Relaxed structures: CrB

Films of CrB with (100) faces were cut to different thicknesses. Each has the bulk's composition, and bare surfaces. The in-plane lattice was held at the bulk's, and all atoms relaxed.

The (100) surface of CrB (Cmcm), 4.3 Å film, relaxed in PBEsol (our DFT code):
12
Lattice="7.7726 0 0 0 2.8943 0 0 0 15.8937" pbc="T T F"
B 7.298 0.724 6.536
B 0.475 2.171 6.536
Cr 5.054 0.724 6.62
Cr 2.718 2.171 6.62
Cr 1.145 0.724 7.947
B 3.372 0.724 7.947
B 4.401 2.171 7.947
Cr 6.627 2.171 7.947
Cr 5.054 0.724 9.273
Cr 2.718 2.171 9.273
B 7.298 0.724 9.358
B 0.475 2.171 9.358

The (100) surface of CrB (Cmcm), 4.3 Å film, relaxed in r2SCAN (VASP):
12
Lattice="7.7998 0 0 0 2.9031 0 0 0 15.8937" pbc="T T F"
B 7.326 0.726 6.525
B 0.474 2.177 6.525
Cr 5.086 0.726 6.613
Cr 2.713 2.177 6.613
Cr 1.155 0.726 7.947
B 3.391 0.726 7.947
B 4.409 2.177 7.947
Cr 6.645 2.177 7.947
Cr 5.086 0.726 9.28
Cr 2.713 2.177 9.28
B 7.326 0.726 9.369
B 0.474 2.177 9.369

The (100) surface of CrB (Cmcm), 5.8 Å film, relaxed in PBEsol (our DFT code):
16
Lattice="7.7726 0 0 0 2.8943 0 0 0 17.3405" pbc="T T F"
B 7.297 0.724 6.494
B 0.475 2.171 6.494
Cr 5.052 0.724 6.64
Cr 2.721 2.171 6.64
Cr 1.132 0.724 7.909
B 3.374 0.724 7.94
B 4.398 2.171 7.94
Cr 6.64 2.171 7.909
Cr 5.019 0.724 9.431
B 7.261 0.724 9.4
B 0.512 2.171 9.4
Cr 2.754 2.171 9.431
Cr 1.166 0.724 10.701
Cr 6.607 2.171 10.701
B 3.411 0.724 10.847
B 4.362 2.171 10.847

The (100) surface of CrB (Cmcm), 5.8 Å film, relaxed in r2SCAN (VASP):
16
Lattice="7.7998 0 0 0 2.9031 0 0 0 17.3405" pbc="T T F"
B 7.334 0.726 6.459
B 0.466 2.177 6.459
Cr 5.073 0.726 6.664
Cr 2.727 2.177 6.664
Cr 1.152 0.726 7.861
Cr 6.648 2.177 7.861
B 3.392 0.726 7.967
B 4.408 2.177 7.967
B 7.292 0.726 9.374
B 0.508 2.177 9.374
Cr 5.052 0.726 9.479
Cr 2.748 2.177 9.479
Cr 1.173 0.726 10.677
Cr 6.627 2.177 10.677
B 3.434 0.726 10.882
B 4.366 2.177 10.882

The (100) surface of CrB (Cmcm), 7.2 Å film, spin-polarized, relaxed in PBEsol (our DFT code):
20
Lattice="7.7726 0 0 0 2.8943 0 0 0 18.7874" pbc="T T F"
B 7.304 0.724 6.513
B 0.469 2.171 6.513
Cr 5.071 0.724 6.602
Cr 2.702 2.171 6.602
Cr 1.132 0.724 7.946
B 3.37 0.724 7.912
B 4.403 2.171 7.912
Cr 6.64 2.171 7.946
Cr 5.009 0.724 9.394
B 7.267 0.724 9.394
B 0.506 2.171 9.394
Cr 2.764 2.171 9.394
Cr 1.132 0.724 10.841
Cr 6.64 2.171 10.841
B 3.37 0.724 10.876
B 4.403 2.171 10.876
Cr 5.071 0.724 12.186
Cr 2.702 2.171 12.186
B 7.304 0.724 12.275
B 0.469 2.171 12.275

The (100) surface of CrB (Cmcm), 8.7 Å film, relaxed in PBEsol (our DFT code):
24
Lattice="7.7726 0 0 0 2.8943 0 0 0 20.2342" pbc="T T F"
B 7.302 0.724 6.51
B 0.47 2.171 6.51
Cr 5.068 0.724 6.632
Cr 2.704 2.171 6.632
Cr 1.138 0.724 7.929
B 3.375 0.724 7.926
B 4.398 2.171 7.926
Cr 6.635 2.171 7.929
Cr 5.016 0.724 9.407
B 7.264 0.724 9.388
B 0.509 2.171 9.388
Cr 2.757 2.171 9.407
Cr 1.13 0.724 10.827
B 3.377 0.724 10.846
B 4.395 2.171 10.846
Cr 6.643 2.171 10.827
Cr 5.024 0.724 12.306
B 7.261 0.724 12.308
B 0.512 2.171 12.308
Cr 2.749 2.171 12.306
Cr 1.182 0.724 13.602
Cr 6.591 2.171 13.602
B 3.416 0.724 13.724
B 4.357 2.171 13.724
